Relaxed structures: TiWCo8Al2

One point defect at a time was put into TiWCo8Al2: Co-on-Al antisite (next to 3 Al, 12 Co and 1 Ti); Ti-on-Co antisite (site 2 of 4). The perfect cell has 36 atoms. Its lattice was held, and the atoms relaxed.

A neutral Co-on-Al antisite (next to 3 Al, 12 Co and 1 Ti) in TiWCo8Al2 (P3m1), 36-atom cell, spin-polarized, relaxed in r2SCAN:
{"group": "P31m", "cell": {"a": 8.151, "c": 7.6}, "sites": [["Al", "2b", "1/3", "2/3", 0.5601], ["Al", "3c", 0, 0.6743, 0.4407], ["Co", "1a", 0, 0, 0.558], ["Co", "3c", 0, 0.1616, 0.2502], ["Co", "3c", 0, 0.3313, 0.5], ["Co", "3c", 0, 0.333, 0.0006], ["Co", "3c", 0, 0.5064, 0.7474], ["Co", "6d", 0.1629, 0.8293, 0.7488], ["Co", "6d", 0.1703, 0.5053, 0.2529], ["Ti", "1a", 0, 0, 0.9179], ["Ti", "2b", "1/3", "2/3", 0.9395], ["W", "3c", 0, 0.6704, 0.066]]}

A neutral Co-on-Al antisite (next to 3 Al, 12 Co and 1 Ti) in TiWCo8Al2 (P3m1), 36-atom cell, spin-polarized, relaxed in PBEsol:
{"group": "P31m", "cell": {"a": 8.008, "c": 7.487}, "sites": [["Al", "2b", "1/3", "2/3", 0.5556], ["Al", "3c", 0, 0.6864, 0.4483], ["Co", "1a", 0, 0, 0.5685], ["Co", "3c", 0, 0.1632, 0.2429], ["Co", "3c", 0, 0.333, 0.4997], ["Co", "3c", 0, 0.3371, 0.9987], ["Co", "3c", 0, 0.5043, 0.7465], ["Co", "6d", 0.1638, 0.8303, 0.7517], ["Co", "6d", 0.1699, 0.5028, 0.2487], ["Ti", "1a", 0, 0, 0.9093], ["Ti", "2b", "1/3", "2/3", 0.9246], ["W", "3c", 0, 0.6672, 0.0838]]}

A neutral Ti-on-Co antisite (site 2 of 4) in TiWCo8Al2 (P3m1), 36-atom cell, spin-polarized, relaxed in r2SCAN:
{"group": "P31m", "cell": {"a": 8.151, "c": 7.6}, "sites": [["Al", "3c", 0, 0.3333, 0.4359], ["Al", "3c", 0, 0.6683, 0.5613], ["Co", "1a", 0, 0, 0.5015], ["Co", "2b", "1/3", "2/3", 0.0011], ["Co", "2b", "1/3", "2/3", 0.4993], ["Co", "3c", 0, 0.1746, 0.7454], ["Co", "3c", 0, 0.8261, 0.2566], ["Co", "6d", 0.1619, 0.4965, 0.7468], ["Co", "6d", 0.1628, 0.6676, 0.2526], ["Ti", "1a", 0, 0, 0.0012], ["Ti", "3c", 0, 0.6574, 0.9341], ["W", "3c", 0, 0.3395, 0.0667]]}

A neutral Ti-on-Co antisite (site 2 of 4) in TiWCo8Al2 (P3m1), 36-atom cell, spin-polarized, relaxed in PBEsol:
{"group": "P31m", "cell": {"a": 8.008, "c": 7.487}, "sites": [["Al", "3c", 0, 0.3337, 0.4442], ["Al", "3c", 0, 0.6666, 0.5566], ["Co", "1a", 0, 0, 0.4985], ["Co", "2b", "1/3", "2/3", 0.0006], ["Co", "2b", "1/3", "2/3", 0.502], ["Co", "3c", 0, 0.1732, 0.7456], ["Co", "3c", 0, 0.8279, 0.2466], ["Co", "6d", 0.1638, 0.4975, 0.7518], ["Co", "6d", 0.1645, 0.6674, 0.2495], ["Ti", "1a", 0, 0, 0.9952], ["Ti", "3c", 0, 0.6582, 0.922], ["W", "3c", 0, 0.3428, 0.0827]]}
